Crystal record: Sn2CdHgSe4 (P2/m)

This crystal was modelled from SnHgS2 (P-3m1) by replacing 50% of the Hg by Cd in an ordered pattern, then replacing S by Se.

The geometry is from r2SCAN (VASP, 450 eV cutoff) under symmetry constraints. Values from PBEsol (VASP) follow a separate relaxation.

Computing times, on virtual CPUs of a shared Intel Xeon server
Method | k-points | One run
r2SCAN (VASP) | 6×10×4 | 2.9 min on 4 CPUs
PBEsol (VASP) | 6×10×4 | 4.3 min on 1 CPU
HSE06 (VASP) | 6×8×4 | 33 min on 16 CPUs
One run is the wall time to compute the 8-atom cell from scratch, at fixed geometry with those k-points, plus any analysis of its bands, orbitals and charges, which differs between methods. HSE06 (VASP) takes its exact exchange from every second k-point along each axis.

The cell's proportions changed by 38% as it relaxed. A machine-learned potential finds that this structure, once disturbed, distorts and gains at least 35 meV per atom. The density of states is a broadened average over interpolated bands, and can be 20% or more from the value at the Fermi level itself.

{"space_group": "P2/m (No. 10)", "abc_angstrom": [7.057, 4.095, 7.098], "angles": [90, 90.18, 90], "sites": [["Se", "2n", 0.7662, 0.5, 0.1642], ["Se", "2m", 0.2428, 0, 0.3297], ["Sn", "1d", 0.5, 0, 0], ["Sn", "1h", 0.5, 0.5, 0.5], ["Cd", "1a", 0, 0, 0], ["Hg", "1f", 0, 0.5, 0.5]]}

Method | Formation energy (eV/atom) | Volume per atom (Å³) | Density of states at E_F (states/eV per atom)
r2SCAN | −0.351 | 25.64 | 0.17
PBEsol | −0.330 | 24.77 | 0.20

It has no band gap in r2SCAN. It has none in HSE06 either. The machine-learned potential SevenNet-l3i5 has no result, as it relaxes the parent to another structure.